Computed properties of LiCuTe (F-43m)

LiCuTe was built from LiCuS (F-43m) by replacing S by Te.

Method
We optimised the atoms and lattice with plane-wave HSE06 in VASP, keeping the symmetry. We then ran RPA@r2SCAN (VASP) on the result. For comparison we relaxed it with r2SCAN (VASP).

Computing times, on virtual CPUs of a shared AMD EPYC server
Method | k-points | One run
HSE06 (VASP) | 6×6×6 | 10 min on 6 CPUs
r2SCAN (VASP) | 9×9×9 | 2.4 min on 1 CPU
mBJ (VASP) | 9×9×9 | 5.1 min on 1 CPU
DD-r2SCANH (VASP) | 5×5×5 | 4.1 min on 2 CPUs
RPA@r2SCAN (VASP) | n/a | 37 min on 8 CPUs
One run is the wall time to compute the 3-atom cell from scratch, at fixed geometry with those k-points, plus any analysis of its bands, orbitals and charges, which differs between methods. One run of DD-r2SCANH (VASP) leaves out the run for its permittivity. Semilocal runs correct the energies, forces and stresses of HSE06 (VASP) for a coarse k-mesh, and a single run's time leaves them out. The RPA's time for a cell covers about twenty starts of its program, on the primitive cell and several k-meshes, which count as one run.

Spin-orbit coupling is left out of the properties listed below, though the crystal holds Te. The RPA's numerical error is about 5 meV per atom in a crystal with a clear gap and 15 in one without, or at times three times that, so it doesn't resolve smaller differences.

Structure
The crystal is cubic (F-43m). Its primitive cell in JSON:
{"lattice_angstrom": [[0.0, 3.127, 3.127], [3.127, 0.0, 3.127], [3.127, 3.127, 0.0]], "species": ["Li", "Te", "Cu"], "fractional": [[0.0, 0.0, 0.0], [0.75, 0.75, 0.75], [0.5, 0.5, 0.5]]}

Li has 4 Te at 2.71 Å; Cu has 4 Te at 2.71 Å.

Properties
Property | HSE06 | r2SCAN | RPA@r2SCAN
Band gap (eV) | 2.13 | 1.55 | n/a
Formation energy (eV/atom) | −0.665 | −0.581 | −0.629
Volume per atom (Å³) | 20.38 | 20.03 | n/a
Harmonic-mean electron mass (m_e) | n/a | 0.169 | n/a
Harmonic-mean hole mass (m_e) | n/a | 0.30 | n/a

In HSE06 the gap is direct; the valence edge is mainly Te p and Cu d; the conduction edge is mainly Te s and Cu s. Local-orbital PBEsol in the program GPAW disagrees on the band gap, giving 0.78 eV. LDA in the program ABINIT disagrees on the band gap, giving 0.78 eV.

Stability
At 0 K, PBEsol in the program VASP finds no imaginary vibration at the zone centre.